Relaxed structures: WMoSe2Te2

One point defect at a time was put into WMoSe2Te2: W-on-Se antisite (next to 3 Mo); Te vacancy (next to 3 Mo). The perfect cell has 24 atoms. Its lattice was held, and the atoms relaxed.

WMoSe2Te2 (P3m1), relaxed in r2SCAN+rVV10 (VASP):
{"group": "P3m1", "cell": {"a": 3.424, "c": 13.7}, "sites": [["Mo", "1a", 0, 0, 0.2343], ["Se", "1a", 0, 0, 0.8835], ["Se", "1c", "2/3", "1/3", 0.117], ["Te", "1a", 0, 0, 0.63], ["Te", "1c", "2/3", "1/3", 0.3696], ["W", "1c", "2/3", "1/3", 0.7657]]}

A neutral W-on-Se antisite (next to 3 Mo) in WMoSe2Te2 (P3m1), 24-atom cell, relaxed in r2SCAN+rVV10 (VASP):
{"group": "P3m1", "cell": {"a": 6.848, "c": 13.7}, "sites": [["Mo", "1c", "2/3", "1/3", 0.2284], ["Mo", "3d", 0.1581, 0.3162, 0.2252], ["Se", "1c", "2/3", "1/3", 0.8891], ["Se", "3d", 0.0003, 0.5002, 0.1116], ["Se", "3d", 0.1651, 0.3303, 0.8885], ["Te", "1a", 0, 0, 0.3734], ["Te", "1c", "2/3", "1/3", 0.6346], ["Te", "3d", 0.1674, 0.3348, 0.6347], ["Te", "3d", 0.5015, 0.0029, 0.3668], ["W", "1a", 0, 0, 0.1104], ["W", "1a", 0, 0, 0.7693], ["W", "3d", 0.5008, 0.0016, 0.7713]]}

A neutral W-on-Se antisite (next to 3 Mo) in WMoSe2Te2 (P3m1), 24-atom cell, relaxed in rev-vdW-DF2 (VASP):
{"group": "P3m1", "cell": {"a": 6.837, "c": 13.589}, "sites": [["Mo", "1c", "2/3", "1/3", 0.2295], ["Mo", "3d", 0.1578, 0.3157, 0.226], ["Se", "1c", "2/3", "1/3", 0.8908], ["Se", "3d", 0.1651, 0.3302, 0.8902], ["Se", "3d", 0.5, 0.0001, 0.1104], ["Te", "1a", 0, 0, 0.3768], ["Te", "1c", "2/3", "1/3", 0.631], ["Te", "3d", 0.1675, 0.3349, 0.6312], ["Te", "3d", 0.5012, 0.0024, 0.3701], ["W", "1a", 0, 0, 0.1083], ["W", "1a", 0, 0, 0.7685], ["W", "3d", 0.5009, 0.0018, 0.7705]]}

A neutral Te vacancy (next to 3 Mo) in WMoSe2Te2 (P3m1), 24-atom cell, spin-polarized, relaxed in r2SCAN+rVV10 (VASP):
{"group": "P3m1", "cell": {"a": 6.848, "c": 13.7}, "sites": [["Mo", "1c", "2/3", "1/3", 0.2336], ["Mo", "3d", 0.1599, 0.3197, 0.2337], ["Se", "1a", 0, 0, 0.1139], ["Se", "1c", "2/3", "1/3", 0.8833], ["Se", "3d", 0.0073, 0.5037, 0.1185], ["Se", "3d", 0.1668, 0.3337, 0.8834], ["Te", "1c", "2/3", "1/3", 0.6299], ["Te", "3d", 0.1663, 0.3326, 0.6299], ["Te", "3d", 0.5006, 0.0013, 0.3691], ["W", "1a", 0, 0, 0.7661], ["W", "3d", 0.0001, 0.5, 0.7656]]}

A neutral Te vacancy (next to 3 Mo) in WMoSe2Te2 (P3m1), 24-atom cell, spin-polarized, relaxed in rev-vdW-DF2 (VASP):
{"group": "P3m1", "cell": {"a": 6.837, "c": 13.589}, "sites": [["Mo", "1c", "2/3", "1/3", 0.2342], ["Mo", "3d", 0.1593, 0.3185, 0.2345], ["Se", "1a", 0, 0, 0.1118], ["Se", "1c", "2/3", "1/3", 0.8853], ["Se", "3d", 0.0075, 0.5037, 0.1174], ["Se", "3d", 0.1669, 0.3338, 0.8854], ["Te", "1c", "2/3", "1/3", 0.6269], ["Te", "3d", 0.1662, 0.3324, 0.6268], ["Te", "3d", 0.5005, 0.0011, 0.3719], ["W", "1a", 0, 0, 0.7658], ["W", "3d", 0.0001, 0.5001, 0.7652]]}
